Relaxed structures: WAs2

In WAs2, one As atom in 24 (8-fold site) was replaced by Cl, Sb or Bi. All runs used one cell of 36 atoms, in which the atoms and the lattice relaxed.

Cl substituting for As (8-fold site) in WAs2 (C2/m), 1 in 24, relaxed in r2SCAN:
36
Lattice="0.7436 5.0176 6.7518 0.7436 -5.0176 6.7518 9.0729 0 -0.0043" pbc="T T T"
Cl 3.318 0 1.233
W 0.533 0 1.357
As 5.983 0 3.141
As 1.426 -1.669 3.154
As 1.426 1.669 3.154
As 3.843 -1.706 3.603
As 8.361 0 3.601
As 3.843 1.706 3.603
W 4.671 -3.284 5.326
W 4.671 3.284 5.326
W 9.212 -1.681 5.385
W 4.651 0 5.373
W 9.212 1.681 5.385
As 2.046 -3.38 6.038
As 6.582 -1.649 6.024
As 2.024 0 6.01
As 6.582 1.649 6.024
As 2.046 3.38 6.038
As 4.005 -1.689 7.41
As 4.005 1.689 7.41
As 8.509 -3.344 7.452
As 8.552 0 7.478
As 8.509 3.344 7.452
W 5.896 -3.334 8.095
W 1.361 -1.678 8.105
W 5.926 0 8.087
W 1.361 1.678 8.105
W 5.896 3.334 8.095
As 6.739 -1.685 9.88
As 2.195 0 9.908
As 6.739 1.685 9.88
As 9.122 -1.675 10.326
As 4.6 0 10.344
As 9.122 1.675 10.326
W 9.893 0 12.133
As 7.223 0 12.726

Cl substituting for As (8-fold site) in WAs2 (C2/m), 1 in 24, relaxed in PBEsol:
36
Lattice="0.7616 4.9412 6.7334 0.7616 -4.9412 6.7334 9.0488 0 0.0225" pbc="T T T"
Cl 3.305 0 1.246
W 0.544 0 1.348
As 1.433 -1.642 3.149
As 1.433 1.642 3.149
As 5.975 0 3.155
As 3.842 -1.677 3.605
As 8.353 0 3.619
As 3.842 1.677 3.605
W 4.676 -3.245 5.333
W 4.676 3.245 5.333
W 9.204 -1.66 5.402
W 4.657 0 5.378
W 9.204 1.66 5.402
As 2.078 -3.336 6.015
As 6.595 -1.628 6.011
As 2.05 0 5.987
As 6.595 1.628 6.011
As 2.078 3.336 6.015
As 4.001 -1.664 7.415
As 4.001 1.664 7.415
As 8.495 -3.297 7.464
As 8.537 0 7.493
As 8.495 3.297 7.464
W 5.897 -3.296 8.081
W 1.382 -1.655 8.078
W 5.929 0 8.074
W 1.382 1.655 8.078
W 5.897 3.296 8.081
As 6.745 -1.662 9.867
As 2.216 0 9.881
As 6.745 1.662 9.867
As 9.127 -1.649 10.32
As 4.617 0 10.322
As 9.127 1.649 10.32
W 9.904 0 12.129
As 7.263 0 12.694

Sb substituting for As (8-fold site) in WAs2 (C2/m), 1 in 24, relaxed in r2SCAN:
36
Lattice="0.7446 5.0427 6.7266 0.7446 -5.0427 6.7266 9.1215 0 -0.0084" pbc="T T T"
Sb 3.223 0 0.775
W 0.545 0 1.376
As 6.005 0 3.128
As 1.431 -1.685 3.152
As 1.431 1.685 3.152
As 3.854 -1.695 3.565
As 8.389 0 3.585
As 3.854 1.695 3.565
W 4.691 -3.329 5.346
W 4.691 3.329 5.346
W 9.235 -1.678 5.364
W 4.676 0 5.352
W 9.235 1.678 5.364
As 2.019 -3.356 6.004
As 6.596 -1.671 5.993
As 2.025 0 6
As 6.596 1.671 5.993
As 2.019 3.356 6.004
As 8.57 -3.343 7.436
As 4.027 -1.662 7.43
As 8.587 0 7.435
As 4.027 1.662 7.43
As 8.57 3.343 7.436
W 5.978 -3.293 8.09
W 1.373 -1.674 8.079
W 5.938 0 8.076
W 1.373 1.674 8.079
W 5.978 3.293 8.09
As 6.78 -1.663 9.881
As 2.209 0 9.874
As 6.78 1.663 9.881
As 9.175 -1.671 10.297
As 4.612 0 10.303
As 9.175 1.671 10.297
W 9.994 0 12.09
As 7.332 0 12.739

Sb substituting for As (8-fold site) in WAs2 (C2/m), 1 in 24, relaxed in PBEsol:
36
Lattice="0.7642 4.9734 6.7051 0.7642 -4.9734 6.7051 9.1036 0 0.0202" pbc="T T T"
Sb 3.206 0 0.806
W 0.544 0 1.366
As 1.437 -1.661 3.143
As 6.001 0 3.132
As 1.437 1.661 3.143
As 3.861 -1.672 3.568
As 8.385 0 3.602
As 3.861 1.672 3.568
W 4.7 -3.286 5.351
W 9.234 -1.656 5.38
W 4.686 0 5.354
W 9.234 1.656 5.38
W 4.7 3.286 5.351
As 2.049 -3.309 5.973
As 6.617 -1.646 5.978
As 2.057 0 5.972
As 6.617 1.646 5.978
As 2.049 3.309 5.973
As 8.562 -3.297 7.448
As 4.026 -1.639 7.43
As 8.578 0 7.448
As 4.026 1.639 7.43
As 8.562 3.297 7.448
W 1.396 -1.654 8.048
W 1.396 1.654 8.048
W 5.992 -3.25 8.071
W 5.948 0 8.06
W 5.992 3.25 8.071
As 2.233 0 9.842
As 6.794 -1.639 9.865
As 6.794 1.639 9.865
As 9.19 -1.649 10.291
As 4.636 0 10.285
As 9.19 1.649 10.291
W 10.012 0 12.084
As 7.375 0 12.704

Bi substituting for As (8-fold site) in WAs2 (C2/m), 1 in 24, relaxed in r2SCAN:
36
Lattice="0.7488 5.0606 6.7236 0.7488 -5.0606 6.7236 9.1518 0 -0.006" pbc="T T T"
Bi 3.22 0 0.831
W 0.487 0 1.381
As 1.422 -1.687 3.146
As 6.014 0 3.103
As 1.422 1.687 3.146
As 3.87 -1.712 3.559
As 8.396 0 3.589
As 3.87 1.712 3.559
W 4.714 -3.31 5.339
W 4.688 0 5.345
W 4.714 3.31 5.339
W 9.266 -1.677 5.364
W 9.266 1.677 5.364
As 2.017 -3.354 5.989
As 6.623 -1.665 5.988
As 2.032 0 5.991
As 6.623 1.665 5.988
As 2.017 3.354 5.989
As 8.594 -3.343 7.436
As 4.048 -1.655 7.419
As 8.625 0 7.436
As 4.048 1.655 7.419
As 8.594 3.343 7.436
W 6.03 -3.252 8.084
W 1.382 -1.678 8.073
W 5.965 0 8.076
W 1.382 1.678 8.073
W 6.03 3.252 8.084
As 6.817 -1.663 9.887
As 2.229 0 9.868
As 6.817 1.663 9.887
As 9.218 -1.672 10.299
As 4.641 0 10.315
As 9.218 1.672 10.299
W 10.036 0 12.092
As 7.352 0 12.744

Bi substituting for As (8-fold site) in WAs2 (C2/m), 1 in 24, relaxed in PBEsol:
36
Lattice="0.7671 4.9859 6.7065 0.7671 -4.9859 6.7065 9.1342 0 0.0209" pbc="T T T"
Bi 3.202 0 0.862
W 0.489 0 1.375
As 1.428 -1.661 3.143
As 6.012 0 3.113
As 1.428 1.661 3.143
As 3.877 -1.687 3.566
As 8.393 0 3.609
As 3.877 1.687 3.566
W 4.723 -3.274 5.345
W 4.699 0 5.349
W 4.723 3.274 5.345
W 9.265 -1.656 5.383
W 9.265 1.656 5.383
As 2.046 -3.309 5.963
As 6.642 -1.641 5.974
As 2.063 0 5.97
As 6.642 1.641 5.974
As 2.046 3.309 5.963
As 8.586 -3.296 7.449
As 4.046 -1.634 7.424
As 4.046 1.634 7.424
As 8.586 3.296 7.449
As 8.615 0 7.45
W 1.405 -1.658 8.047
W 1.405 1.658 8.047
W 6.041 -3.213 8.072
W 5.972 0 8.064
W 6.041 3.213 8.072
As 2.248 0 9.84
As 6.83 -1.635 9.875
As 6.83 1.635 9.875
As 9.23 -1.649 10.296
As 4.66 0 10.297
As 9.23 1.649 10.296
W 10.049 0 12.09
As 7.394 0 12.716
